Computed properties of SrYAu2Cu2 (P-3m1)

This crystal was modelled from SrYAu2Zn2 (P-3m1) by replacing Zn by Cu.

Our DFT code relaxed the cell in r2SCAN, with our DFT code's soft PAW datasets, plane waves to 500 eV, Gaussian smearing of 0.1 eV. A copy was also relaxed with PBEsol (our DFT code).

Computing times, on virtual CPUs of a shared Intel Xeon server
Method | k-points | One run
r2SCAN (our DFT code) | 9×9×5 | 84 s on 1 CPU
PBEsol (our DFT code) | 9×9×5 | 57 s on 1 CPU
rSCAN (GPAW) | 9×9×5 | not given
HSE06 (our DFT code) | 7×7×4 | 99 s on 4 CPUs
One run is the wall time to compute the 6-atom cell from scratch, at fixed geometry with those k-points, plus any analysis of its bands, orbitals and charges, which differs between methods.

The plasma energy is the unscreened one, from the bands' slopes on the Fermi surface, which was sampled on a fine grid of its own, and not on the k-mesh. It is not the plasmon's energy, which is shifted by transitions between bands. Among metals that have been measured, Drude fits to optical data mostly come within 10% of such values for simple and noble metals. They are up to about 40% lower for transition metals and their compounds, and lower still for strongly correlated ones. The mean over directions is a root mean square, and can be far from the value in any one direction: here the values in the basal plane and along c differ by a factor of up to 1.7. Spin-orbit coupling can matter with Au: in tests on metals with 5d elements, it lowered the plasma energy by 5% typically and 17% at most. The product ρλ of resistivity and mean free path follows from the Fermi surface alone, which was sampled on a fine grid of its own, and not on the k-mesh. It assumes one mean free path λ for all electrons, and gives neither ρ nor λ by itself. The smaller it is, the less resistivity a thin film's or wire's surfaces add. As a guide to real films it is rough: among metals that have been measured, fits to resistivity against thickness match it for some, and are larger for most, at times tenfold. The mean over directions is a harmonic one, and can be far from the value in any one direction: here the values in the basal plane and along c differ by a factor of up to 1.9. Spin-orbit coupling can matter with Au: in tests on W and Pt, it raised ρλ by 10 to 25%.

{"space_group": "P-3m1 (No. 164)", "abc_angstrom": [4.46, 4.46, 7.658], "angles": [90, 90, 120], "sites": [["Cu", "2d", 0.6667, 0.3333, 0.2925], ["Sr", "1a", 0, 0, 0], ["Y", "1b", 0, 0, 0.5], ["Au", "2d", 0.3333, 0.6667, 0.2854]]}

Property | Method and value
Formation energy (eV/atom) | r2SCAN gives −0.556, PBEsol gives −0.495
Volume per atom (Å³) | r2SCAN gives 21.98, PBEsol gives 21.33
Drude plasma energy (mean over directions), in eV | r2SCAN gives 4.77, PBEsol gives 4.64
Resistivity times mean free path, ρλ (mean over directions), in 10⁻¹⁶ Ω m² | r2SCAN gives 12.1, PBEsol gives 12.5

It has no band gap in r2SCAN. It has none in HSE06 either.

At 0 K, PBEsol in the program VASP finds no imaginary vibration at the zone centre.